Nb5S8 (C2/m)

The starting structure is that of Ta5S8 (C2/m), with Ta replaced by Nb.

The geometry is from PBE+D3(BJ) (VASP, 450 eV cutoff) under symmetry constraints.

Computing times, on virtual CPUs of a shared server
Method | k-points | One run
PBE+D3(BJ) (VASP) | 9×6×9 | 4.4 min on 16 CPUs
One run is the wall time to compute the 13-atom cell from scratch, at fixed geometry with those k-points, plus any analysis of its bands, orbitals and charges, which differs between methods.

The density of states is a broadened average over interpolated bands, and can be 20% or more from the value at the Fermi level itself. The formation energy's elemental references include the S8 molecule.

The crystal is monoclinic (C2/m). Its primitive cell in POSCAR format:
Nb5S8
1.0
0 3.2469 0
-1.1727 0 5.5976
12.4704 -1.6235 -0.1459
S Nb
8 5
Direct
0.0647 0.7375 0.1293
0.5644 0.2476 0.1289
0.4356 0.7524 0.8711
0.9353 0.2625 0.8707
0.3049 0.6362 0.6099
0.804 0.1351 0.608
0.196 0.8649 0.392
0.6951 0.3638 0.3901
0.6311 0.6401 0.2622
0.1315 0.1328 0.2631
0.3689 0.3599 0.7378
0.8685 0.8672 0.7369
0 0 0

Property | PBE+D3(BJ)
Formation energy (eV/atom) | −1.260
Volume per atom (Å³) | 17.39
Density of states within 0.4 eV of E_F (states/eV per atom) | 0.42

It has no band gap in PBE+D3(BJ), and the states at the Fermi level are mainly Nb d.